Relaxed structures: BiAsO4

In BiAsO4, every Bi atom was replaced by In, Sb or La. Each began in the structure of BiAsO4, and the atoms and the lattice relaxed within its symmetry.

BiAsO4 (I41/a), relaxed in LDA (GPAW):
{"group": "I4_1/a", "origin": 2, "cell": {"a": 5.064, "c": 11.502}, "sites": [["As", "4a", 0, 0.25, 0.125], ["Bi", "4b", 0, 0.25, 0.625], ["O", "16f", 0.1458, 0.0035, 0.2045]]}

BiAsO4 (I41/a), relaxed in WC (SIESTA):
{"group": "I4_1/a", "origin": 2, "cell": {"a": 5.135, "c": 11.75}, "sites": [["As", "4a", 0, 0.25, 0.125], ["Bi", "4b", 0, 0.25, 0.625], ["O", "16f", 0.1462, 0.0036, 0.2048]]}

InAsO4 (I41/a), relaxed in LDA (GPAW):
{"group": "I4_1/a", "origin": 2, "cell": {"a": 4.811, "c": 10.957}, "sites": [["As", "4a", 0, 0.25, 0.125], ["In", "4b", 0, 0.25, 0.625], ["O", "16f", 0.1676, 0.4934, 0.7943]]}

InAsO4 (I41/a), relaxed in WC (SIESTA):
{"group": "I4_1/a", "origin": 2, "cell": {"a": 4.885, "c": 11.161}, "sites": [["As", "4a", 0, 0.25, 0.125], ["In", "4b", 0, 0.25, 0.625], ["O", "16f", 0.1687, 0.4946, 0.7935]]}

SbAsO4 (I41/a), unstable to distortion according to a learned potential, relaxed in LDA (GPAW):
{"group": "I4_1/a", "origin": 2, "cell": {"a": 4.998, "c": 11.283}, "sites": [["As", "4a", 0, 0.25, 0.125], ["O", "16f", 0.1527, 0.0005, 0.2052], ["Sb", "4b", 0, 0.25, 0.625]]}

SbAsO4 (I41/a), unstable to distortion according to a learned potential, relaxed in WC (SIESTA):
{"group": "I4_1/a", "origin": 2, "cell": {"a": 5.073, "c": 11.514}, "sites": [["As", "4a", 0, 0.25, 0.125], ["O", "16f", 0.1536, 0.0012, 0.2057], ["Sb", "4b", 0, 0.25, 0.625]]}

LaAsO4 (I41/a), relaxed in WC (SIESTA):
{"group": "I4_1/a", "origin": 2, "cell": {"a": 5.193, "c": 11.827}, "sites": [["As", "4a", 0, 0.25, 0.125], ["La", "4b", 0, 0.25, 0.625], ["O", "16f", 0.1367, 0.0037, 0.2039]]}

InAsO4 (I41/a), held on the lattice of BiAsO4, relaxed in PBEsol (VASP):
{"group": "I4_1/a", "origin": 2, "cell": {"a": 5.107, "c": 11.646}, "sites": [["As", "4a", 0, 0.25, 0.125], ["In", "4b", 0, 0.25, 0.625], ["O", "16f", 0.1629, 0.4982, 0.8]]}

InAsO4 (I41/a), held on the lattice of BiAsO4, relaxed in LDA (GPAW):
{"group": "I4_1/a", "origin": 2, "cell": {"a": 5.064, "c": 11.502}, "sites": [["As", "4b", 0, 0.25, 0.625], ["In", "4a", 0, 0.25, 0.125], ["O", "16f", 0.1642, 0.4974, 0.2995]]}

InAsO4 (I41/a), held on the lattice of BiAsO4, relaxed in WC (SIESTA):
{"group": "I4_1/a", "origin": 2, "cell": {"a": 5.135, "c": 11.749}, "sites": [["As", "4a", 0, 0.25, 0.125], ["In", "4b", 0, 0.25, 0.625], ["O", "16f", 0.1651, 0.4976, 0.7983]]}
